Relaxed structures: LiAg2

One point defect at a time was put into LiAg2: Li vacancy; Ag vacancy (next to 10 Ag and 2 Li). The perfect cell has 24 atoms. Its lattice was held, and the atoms relaxed.

A neutral Li vacancy in LiAg2 (P2/m), 24-atom cell, relaxed in LDA:
23
Lattice="5.715 4.6836 -0.0016 -5.715 4.6836 -0.0016 0 -3.4497 6.7273" pbc="T T T"
Ag -2.862 3.672 1.03
Ag 0.016 3.676 1.027
Ag 2.841 3.676 1.027
Ag 0.005 8.356 1.029
Li -1.461 1.341 1.177
Li 1.429 1.331 1.169
Li -1.396 6.025 1.176
Ag -4.286 2.961 3.34
Ag 0.022 5.317 3.318
Ag 2.836 5.317 3.318
Ag -0.006 0.622 3.365
Ag 2.864 0.622 3.365
Ag -1.413 2.969 3.38
Ag 1.429 2.958 3.387
Ag 4.27 2.969 3.38
Li -1.438 -0.091 5.538
Li 1.429 -0.142 5.527
Li -1.419 4.592 5.537
Li 1.429 4.59 5.544
Ag -0.013 -2.458 5.694
Ag -2.845 2.225 5.692
Ag 0.034 2.231 5.749
Ag 2.823 2.231 5.749

A neutral Ag vacancy (next to 10 Ag and 2 Li) in LiAg2 (P2/m), 24-atom cell, relaxed in LDA:
{"group": "C2/m", "cell": {"a": 9.367, "b": 11.43, "c": 7.56, "beta": 117.17}, "sites": [["Ag", "2d", 0, 0.5, 0.5], ["Ag", "4h", 0, 0.25, 0.5], ["Ag", "8j", 0.0468, 0.3756, 0.8463], ["Ag", "8j", 0.049, 0.124, 0.8412], ["Ag", "8j", 0.2451, 0.1228, 0.4981], ["Li", "4i", 0.2074, 0, 0.1706], ["Li", "4i", 0.2176, 0.5, 0.1823], ["Li", "8j", 0.2073, 0.2476, 0.1718]]}
